Relaxed structures: BaRhPd2Ga4

One point defect at a time was put into BaRhPd2Ga4: Ga vacancy (13-fold site); Ba interstitial. The perfect cell has 32 atoms. Its lattice was held, and the atoms relaxed.

A neutral Ga vacancy (13-fold site) in BaRhPd2Ga4 (R-3m), 32-atom cell, relaxed in r2SCAN:
{"group": "R3m", "cell": {"a": 8.526, "c": 29.475}, "sites": [["Ba", "3a", 0, 0, 0.9991], ["Ba", "9b", 0.0003, 0.5002, 0.0006], ["Ga", "3a", 0, 0, 0.4118], ["Ga", "3a", 0, 0, 0.5875], ["Ga", "3a", 0, 0, 0.8642], ["Ga", "9b", 0.0089, 0.5045, 0.8612], ["Ga", "9b", 0.1669, 0.3338, 0.4697], ["Ga", "9b", 0.168, 0.336, 0.9218], ["Ga", "9b", 0.1718, 0.3436, 0.7481], ["Pd", "3a", 0, 0, 0.2243], ["Pd", "3a", 0, 0, 0.7712], ["Pd", "9b", 0.0034, 0.5017, 0.2265], ["Pd", "9b", 0.1675, 0.335, 0.1067], ["Rh", "3a", 0, 0, 0.5001], ["Rh", "9b", 0.0095, 0.5048, 0.5008]]}

A neutral Ga vacancy (13-fold site) in BaRhPd2Ga4 (R-3m), 32-atom cell, relaxed in PBEsol:
{"group": "R3m", "cell": {"a": 8.489, "c": 28.97}, "sites": [["Ba", "3a", 0, 0, 0.9988], ["Ba", "9b", 0.1667, 0.3335, 0.334], ["Ga", "3a", 0, 0, 0.4107], ["Ga", "3a", 0, 0, 0.5888], ["Ga", "3a", 0, 0, 0.8647], ["Ga", "9b", 0.0082, 0.5041, 0.8621], ["Ga", "9b", 0.1671, 0.3342, 0.4688], ["Ga", "9b", 0.1682, 0.3364, 0.923], ["Ga", "9b", 0.1725, 0.3451, 0.7468], ["Pd", "3a", 0, 0, 0.2247], ["Pd", "3a", 0, 0, 0.7707], ["Pd", "9b", 0.0029, 0.5015, 0.2269], ["Pd", "9b", 0.1674, 0.3348, 0.1064], ["Rh", "3a", 0, 0, 0.5002], ["Rh", "9b", 0.0084, 0.5042, 0.5007]]}

A neutral Ba interstitial in BaRhPd2Ga4 (R-3m), 32-atom cell, relaxed in r2SCAN:
{"group": "R3m", "cell": {"a": 8.526, "c": 29.475}, "sites": [["Ba", "3a", 0, 0, 0.7036], ["Ba", "3a", 0, 0, 0.9939], ["Ba", "9b", 0.0477, 0.5238, 0.9911], ["Ga", "3a", 0, 0, 0.1358], ["Ga", "3a", 0, 0, 0.4107], ["Ga", "3a", 0, 0, 0.5916], ["Ga", "3a", 0, 0, 0.8757], ["Ga", "9b", 0.0013, 0.5006, 0.8631], ["Ga", "9b", 0.0026, 0.5013, 0.1368], ["Ga", "9b", 0.0041, 0.5021, 0.5859], ["Ga", "9b", 0.1892, 0.3784, 0.7436], ["Pd", "3a", 0, 0, 0.224], ["Pd", "3a", 0, 0, 0.792], ["Pd", "9b", 0.0092, 0.5046, 0.2261], ["Pd", "9b", 0.1722, 0.3445, 0.107], ["Rh", "3a", 0, 0, 0.5002], ["Rh", "9b", 0.1689, 0.3379, 0.8328]]}

A neutral Ba interstitial in BaRhPd2Ga4 (R-3m), 32-atom cell, relaxed in PBEsol:
{"group": "R3m", "cell": {"a": 8.489, "c": 28.97}, "sites": [["Ba", "3a", 0, 0, 0.6982], ["Ba", "3a", 0, 0, 0.9954], ["Ba", "9b", 0.0517, 0.5258, 0.9925], ["Ga", "3a", 0, 0, 0.135], ["Ga", "3a", 0, 0, 0.4108], ["Ga", "3a", 0, 0, 0.5911], ["Ga", "3a", 0, 0, 0.8743], ["Ga", "9b", 0.0014, 0.5007, 0.864], ["Ga", "9b", 0.0023, 0.5012, 0.1358], ["Ga", "9b", 0.0053, 0.5027, 0.5876], ["Ga", "9b", 0.1842, 0.3685, 0.7428], ["Pd", "3a", 0, 0, 0.2249], ["Pd", "3a", 0, 0, 0.7888], ["Pd", "9b", 0.0081, 0.5041, 0.2267], ["Pd", "9b", 0.1706, 0.3412, 0.1068], ["Rh", "3a", 0, 0, 0.5002], ["Rh", "9b", 0.1678, 0.3357, 0.8332]]}
